Relaxed structures: CuBSe2

Hydrostatic pressure was applied to CuBSe2. The atoms and the lattice relaxed at each pressure.

CuBSe2 (I-42d), relaxed in SCAN (GPAW):
{"group": "I-42d", "cell": {"a": 5.27, "c": 9.64}, "sites": [["B", "4b", 0, 0, 0.5], ["Cu", "4a", 0, 0, 0], ["Se", "8d", 0.2031, 0.75, 0.625]]}

CuBSe2 (I-42d), at 3 GPa, relaxed in HSE06 (VASP):
{"group": "I-42d", "cell": {"a": 5.271, "c": 9.477}, "sites": [["B", "4b", 0, 0, 0.5], ["Cu", "4a", 0, 0, 0], ["Se", "8d", 0.1993, 0.75, 0.625]]}

CuBSe2 (I-42d), at 3 GPa, relaxed in PBEsol (GPAW):
{"group": "I-42d", "cell": {"a": 5.208, "c": 9.54}, "sites": [["B", "4b", 0, 0, 0.5], ["Cu", "4a", 0, 0, 0], ["Se", "8d", 0.2045, 0.75, 0.625]]}

CuBSe2 (I-42d), at 3 GPa, relaxed in r2SCAN (VASP):
{"group": "I-42d", "cell": {"a": 5.241, "c": 9.572}, "sites": [["B", "4b", 0, 0, 0.5], ["Cu", "4a", 0, 0, 0], ["Se", "8d", 0.2041, 0.75, 0.625]]}

CuBSe2 (I-42d), at 3 GPa, relaxed in SCAN (GPAW):
{"group": "I-42d", "cell": {"a": 5.222, "c": 9.547}, "sites": [["B", "4b", 0, 0, 0.5], ["Cu", "4a", 0, 0, 0], ["Se", "8d", 0.2038, 0.75, 0.625]]}

CuBSe2 (I-42d), at 6 GPa, relaxed in HSE06 (VASP):
{"group": "I-42d", "cell": {"a": 5.227, "c": 9.388}, "sites": [["B", "4b", 0, 0, 0.5], ["Cu", "4a", 0, 0, 0], ["Se", "8d", 0.2, 0.75, 0.625]]}

CuBSe2 (I-42d), at 6 GPa, relaxed in PBEsol (GPAW):
{"group": "I-42d", "cell": {"a": 5.169, "c": 9.448}, "sites": [["B", "4b", 0, 0, 0.5], ["Cu", "4a", 0, 0, 0], ["Se", "8d", 0.2048, 0.75, 0.625]]}

CuBSe2 (I-42d), at 6 GPa, relaxed in r2SCAN (VASP):
{"group": "I-42d", "cell": {"a": 5.199, "c": 9.482}, "sites": [["B", "4b", 0, 0, 0.5], ["Cu", "4a", 0, 0, 0], ["Se", "8d", 0.2045, 0.75, 0.625]]}

CuBSe2 (I-42d), at 6 GPa, relaxed in SCAN (GPAW):
{"group": "I-42d", "cell": {"a": 5.18, "c": 9.462}, "sites": [["B", "4b", 0, 0, 0.5], ["Cu", "4a", 0, 0, 0], ["Se", "8d", 0.2042, 0.75, 0.625]]}

CuBSe2 (I-42d), at 12 GPa, relaxed in HSE06 (VASP):
{"group": "I-42d", "cell": {"a": 5.155, "c": 9.228}, "sites": [["B", "4b", 0, 0, 0.5], ["Cu", "4a", 0, 0, 0], ["Se", "8d", 0.201, 0.75, 0.625]]}

CuBSe2 (I-42d), at 12 GPa, relaxed in PBEsol (GPAW):
{"group": "I-42d", "cell": {"a": 5.104, "c": 9.283}, "sites": [["B", "4b", 0, 0, 0.5], ["Cu", "4a", 0, 0, 0], ["Se", "8d", 0.205, 0.75, 0.625]]}

CuBSe2 (I-42d), at 12 GPa, relaxed in r2SCAN (VASP):
{"group": "I-42d", "cell": {"a": 5.129, "c": 9.324}, "sites": [["B", "4b", 0, 0, 0.5], ["Cu", "4a", 0, 0, 0], ["Se", "8d", 0.2051, 0.75, 0.625]]}

CuBSe2 (I-42d), at 12 GPa, relaxed in SCAN (GPAW):
{"group": "I-42d", "cell": {"a": 5.11, "c": 9.311}, "sites": [["B", "4b", 0, 0, 0.5], ["Cu", "4a", 0, 0, 0], ["Se", "8d", 0.2048, 0.75, 0.625]]}
